Relaxed structures: HfZrCN

One point defect at a time was put into HfZrCN: N vacancy; Hf vacancy. The perfect cell has 36 atoms. Its lattice was held, and the atoms relaxed.

A neutral N vacancy in HfZrCN (P3m1), 36-atom cell, relaxed in LDA (VASP):
{"group": "R3m", "cell": {"a": 9.504, "c": 16.354}, "sites": [["C", "3a", 0, 0, 0.1578], ["C", "3a", 0, 0, 0.499], ["C", "3a", 0, 0, 0.8387], ["C", "18c", 0, 0.334, 0.4991], ["Hf", "9b", 0.2192, 0.4384, 0.7533], ["Hf", "9b", 0.2217, 0.4435, 0.0833], ["Hf", "9b", 0.2219, 0.1109, 0.7499], ["N", "3a", 0, 0, 0.3328], ["N", "3a", 0, 0, 0.6705], ["N", "18c", 0, 0.3335, 0.0015], ["Zr", "9b", 0.1056, 0.5528, 0.5796], ["Zr", "9b", 0.1102, 0.5551, 0.2495], ["Zr", "9b", 0.111, 0.222, 0.2498]]}

A neutral Hf vacancy in HfZrCN (P3m1), 36-atom cell, relaxed in LDA (VASP):
{"group": "R3m", "cell": {"a": 9.504, "c": 16.354}, "sites": [["C", "9b", 0.1009, 0.5505, 0.7238], ["C", "9b", 0.1099, 0.5549, 0.3871], ["C", "9b", 0.111, 0.2219, 0.3885], ["Hf", "3a", 0, 0, 0.3074], ["Hf", "3a", 0, 0, 0.6403], ["Hf", "18c", 0.0026, 0.3397, 0.639], ["N", "9b", 0.0952, 0.5476, 0.5531], ["N", "9b", 0.1067, 0.5533, 0.2248], ["N", "9b", 0.111, 0.5555, 0.8912], ["Zr", "9b", 0.2179, 0.109, 0.1357], ["Zr", "9b", 0.2198, 0.1099, 0.4715], ["Zr", "9b", 0.221, 0.1105, 0.8059]]}
